Relaxed structures: ScInO3

A uniaxial stress strained ScInO3 along [1-100]. Positive strain is tensile. The atoms and the rest of the lattice relaxed, so that the only stress is the imposed one.

ScInO3 (R32), -0.5% uniaxial strain along [1-100], relaxed in PBEsol:
{"group": "C2", "cell": {"a": 9.305, "b": 5.41, "c": 5.738, "beta": 122.77}, "sites": [["In", "4c", 0.1062, 0.0004, 0.3195], ["O", "2a", 0, 0.6921, 0], ["O", "2b", 0, 0.7874, 0.5], ["O", "4c", 0.1442, 0.3557, 0.4999], ["O", "4c", 0.1541, 0.1544, 0.9998], ["Sc", "4c", 0.1056, 0.4998, 0.8177]]}

ScInO3 (R32), +0.5% uniaxial strain along [1-100], relaxed in PBEsol:
{"group": "C2", "cell": {"a": 9.399, "b": 5.388, "c": 5.738, "beta": 123.04}, "sites": [["In", "4c", 0.1071, 0.9996, 0.3202], ["O", "2a", 0, 0.6915, 0], ["O", "2b", 0, 0.7886, 0.5], ["O", "4c", 0.1439, 0.3563, 0.5001], ["O", "4c", 0.1541, 0.1538, 0.0002], ["Sc", "4c", 0.1064, 0.5002, 0.8185]]}

ScInO3 (R32), +1% uniaxial strain along [1-100], relaxed in PBEsol:
{"group": "C2", "cell": {"a": 9.445, "b": 5.377, "c": 5.738, "beta": 123.18}, "sites": [["In", "4c", 0.1075, 0.9993, 0.3205], ["O", "2a", 0, 0.6912, 0], ["O", "2b", 0, 0.7892, 0.5], ["O", "4c", 0.1437, 0.3565, 0.5002], ["O", "4c", 0.1542, 0.1536, 0.0005], ["Sc", "4c", 0.1069, 0.5005, 0.8188]]}

ScInO3 (R32), +1% uniaxial strain along [1-100], other dimensions held, relaxed in PBEsol:
{"group": "C2", "cell": {"a": 9.445, "b": 5.399, "c": 5.755, "beta": 123.17}, "sites": [["In", "4c", 0.1071, 0.9995, 0.3201], ["O", "2a", 0, 0.6913, 0], ["O", "2b", 0, 0.7889, 0.5], ["O", "4c", 0.1438, 0.3563, 0.5003], ["O", "4c", 0.1542, 0.1539, 0.0004], ["Sc", "4c", 0.1065, 0.5003, 0.8185]]}
